Trigonal HfNF from first principles

The starting structure is a calculated one from the Alexandria database (agm002164500).

How was it computed?
Structure relaxed by HSE06 in our DFT code. Also run on that structure: the hybrid HISS+SOC (our DFT code). Relaxed separately: r2SCAN (our DFT code) and r2SCAN+rVV10+SOC (our DFT code).

Computing times, on virtual CPUs of a shared AMD EPYC server
Method | k-points | One run
HSE06 (our DFT code) | 8×8×8 | 40 s on 4 CPUs
HSE06 (VASP) | 4×4×4 | not given
r2SCAN (our DFT code) | 8×8×8 | 26 s on 1 CPU
HLE17 (VASP) | 8×8×8 | not given
r2SCAN+rVV10+SOC (our DFT code) | 8×8×8 | 60 s on 1 CPU
HISS+SOC (our DFT code) | 5×5×5 | 80 s on 4 CPUs
HSE06+BSE (VASP) | 9×9×9 | not given
One run is the wall time to compute the 6-atom cell from scratch, at fixed geometry with those k-points, plus any analysis of its bands, orbitals and charges, which differs between methods. Semilocal runs correct the energies, forces and stresses of HSE06 (VASP) for a coarse k-mesh, and a single run's time leaves them out. The time of a method with +BSE in its name includes its semilocal bands and screening, but not the run whose gap it borrows.

HISS is a doubly range-separated hybrid on PBE, with exact exchange only at middle range.

Where are the atoms?
Trigonal, R-3m (No. 166, hexagonal axes), with a = 3.621 Å, c = 18.327 Å
N 6c (0, 0, 0.1198)
F 6c (0, 0, 0.3666)
Hf 6c (0, 0, 0.2358)

Hf has 4 F at 2.40 and 4 N at 2.13 Å.

What is known of its stability?
At 0 K, PBEsol in our DFT code finds no imaginary vibration at the zone centre, though r2SCAN finds it unstable, with imaginary vibration at the zone centre (down to 40i cm⁻¹).

What does the calculation predict?
Property | HSE06 | r2SCAN | r2SCAN+rVV10+SOC | HISS+SOC
Band gap (eV) | 3.64 | 2.85 | 2.82 | 4.19
Formation energy (eV/atom) | −2.637 | −2.797 | −2.853 | n/a
Volume per atom (Å³) | 11.56 | 11.51 | 11.39 | n/a
Harmonic-mean electron mass (m_e) | n/a | 0.945 | 0.947 | n/a
Harmonic-mean hole mass (m_e) | n/a | 1.36 | 1.37 | n/a
Highest TO phonon at Γ (cm⁻¹) | n/a | 623 | n/a | n/a

In HSE06 the gap is direct. Excitons were added by the Bethe-Salpeter equation (HSE06+BSE, in VASP), on r2SCAN bands moved rigidly to the gap of HSE06. In tests, such excitons' binding energies lay 10 to 90% above those of published calculations. The ions are held still. In a polar crystal their screening weakens the real binding, at times severalfold if it is well under 1 eV. The equation's k-mesh and limited bands can put its refractive index 5% off, or 10% near the absorption edge. HSE06's gap is often 1 to 3 eV too narrow in a wide-gap crystal, and about 1 eV in a thin film, which puts the excitons too low by as much, and an index up to 15% too high. In HSE06+BSE, the lowest direct exciton's binding energy is 0.55 eV and the mean refractive index at 589 nm is 2.35. The binding energy counts from the smallest direct gap, and that exciton is dark or weak.